Relaxed structures: Co21B6Sn2

In Co21B6Sn2, one Co atom in 21 (12-fold site) was replaced by Mn, Cu or Pt. All runs used one cell of 29 atoms, in which the atoms and the lattice relaxed.

Co21B6Sn2 (Fm-3m), spin-polarized, relaxed in PBEsol:
{"group": "Fm-3m", "cell": {"a": 10.429}, "sites": [["B", "24e", 0, 0, 0.2752], ["Co", "4a", 0, 0, 0], ["Co", "32f", 0.1148, 0.1148, 0.3852], ["Co", "48h", 0, 0.1675, 0.1675], ["Sn", "8c", 0.25, 0.25, 0.25]]}

Mn substituting for Co (12-fold site) in Co21B6Sn2 (Fm-3m), 1 in 21, spin-polarized, relaxed in PBEsol:
{"group": "Fm-3m", "cell": {"a": 10.406}, "sites": [["B", "24e", 0, 0, 0.2738], ["Co", "32f", 0.1145, 0.1145, 0.3855], ["Co", "48h", 0, 0.1679, 0.1679], ["Mn", "4a", 0, 0, 0], ["Sn", "8c", 0.25, 0.25, 0.25]]}

Mn substituting for Co (12-fold site) in Co21B6Sn2 (Fm-3m), 1 in 21, spin-polarized, relaxed in r2SCAN (doubtful):
{"group": "Fm-3m", "cell": {"a": 10.539}, "sites": [["B", "24e", 0, 0, 0.2714], ["Co", "32f", 0.1142, 0.1142, 0.3858], ["Co", "48h", 0, 0.172, 0.172], ["Mn", "4a", 0, 0, 0], ["Sn", "8c", 0.25, 0.25, 0.25]]}

Cu substituting for Co (12-fold site) in Co21B6Sn2 (Fm-3m), 1 in 21, spin-polarized, relaxed in PBEsol:
{"group": "Fm-3m", "cell": {"a": 10.434}, "sites": [["B", "24e", 0, 0, 0.2755], ["Co", "32f", 0.1149, 0.1149, 0.3851], ["Co", "48h", 0, 0.1688, 0.1688], ["Cu", "4a", 0, 0, 0], ["Sn", "8c", 0.25, 0.25, 0.25]]}

Cu substituting for Co (12-fold site) in Co21B6Sn2 (Fm-3m), 1 in 21, spin-polarized, relaxed in r2SCAN (doubtful):
{"group": "Fm-3m", "cell": {"a": 10.503}, "sites": [["B", "24e", 0, 0, 0.2762], ["Co", "32f", 0.1147, 0.1147, 0.3853], ["Co", "48h", 0, 0.1706, 0.1706], ["Cu", "4a", 0, 0, 0], ["Sn", "8c", 0.25, 0.25, 0.25]]}

Pt substituting for Co (12-fold site) in Co21B6Sn2 (Fm-3m), 1 in 21, spin-polarized, relaxed in PBEsol:
{"group": "Fm-3m", "cell": {"a": 10.476}, "sites": [["B", "24e", 0, 0, 0.2761], ["Co", "32f", 0.1148, 0.1148, 0.3852], ["Co", "48h", 0, 0.1705, 0.1705], ["Pt", "4a", 0, 0, 0], ["Sn", "8c", 0.25, 0.25, 0.25]]}

Pt substituting for Co (12-fold site) in Co21B6Sn2 (Fm-3m), 1 in 21, spin-polarized, relaxed in r2SCAN (doubtful):
{"group": "Fm-3m", "cell": {"a": 10.572}, "sites": [["B", "24e", 0, 0, 0.2751], ["Co", "32f", 0.1142, 0.1142, 0.3858], ["Co", "48h", 0, 0.1726, 0.1726], ["Pt", "4a", 0, 0, 0], ["Sn", "8c", 0.25, 0.25, 0.25]]}
